Orthorhombic Ti3Ru5 from first principles

Ti3Ru5 was modelled from Ti3Co5 (Cmmm) by replacing Co by Ru.

Structure relaxed by PBEsol in the program VASP. Also run on that structure: r2SCAN (VASP). Relaxed separately: the machine-learned potential MACE-MPA-0.

Computing times, on virtual CPUs of a shared Intel Xeon server
Method | k-points | One run
PBEsol (VASP) | 7×7×9 | 2.2 min on 2 CPUs
r2SCAN (VASP) | 7×7×9 | 4.6 min on 4 CPUs
MACE-MPA-0 | n/a | under 1 s on 1 CPU
One run is the wall time to compute the 8-atom cell from scratch, at fixed geometry with those k-points, plus any analysis of its bands, orbitals and charges, which differs between methods.

The density of states is a broadened average over interpolated bands, and can be 20% or more from the value at the Fermi level itself.

The crystal is orthorhombic (Cmmm). Its primitive cell in JSON:
{"lattice_angstrom": [[0.0, -4.262, -3.1472], [0.0, 4.262, -3.1472], [4.167, 0.0, 0.0]], "species": ["Ti", "Ti", "Ti", "Ru", "Ru", "Ru", "Ru", "Ru"], "fractional": [[0.0, 0.0, 0.0], [0.7245, 0.2755, 0.5], [0.2755, 0.7245, 0.5], [0.5, 0.5, 0.0], [0.0, 0.5, 0.0], [0.5, 0.0, 0.0], [0.2261, 0.2261, 0.5], [0.7739, 0.7739, 0.5]]}

At 0 K, MACE-MPA-0 finds no imaginary vibration in a supercell of 64 atoms.

Property | Method and value
Formation energy (eV/atom) | PBEsol gives −0.408, MACE-MPA-0 gives −0.445
Volume per atom (Å³) | PBEsol gives 13.97, MACE-MPA-0 gives 14.37
Bulk modulus (GPa) | MACE-MPA-0 gives 246
Density of states at E_F (states/eV per atom) | PBEsol gives 1.02, r2SCAN gives 0.93

It has no band gap in PBEsol, and the states at the Fermi level are mainly Ru d.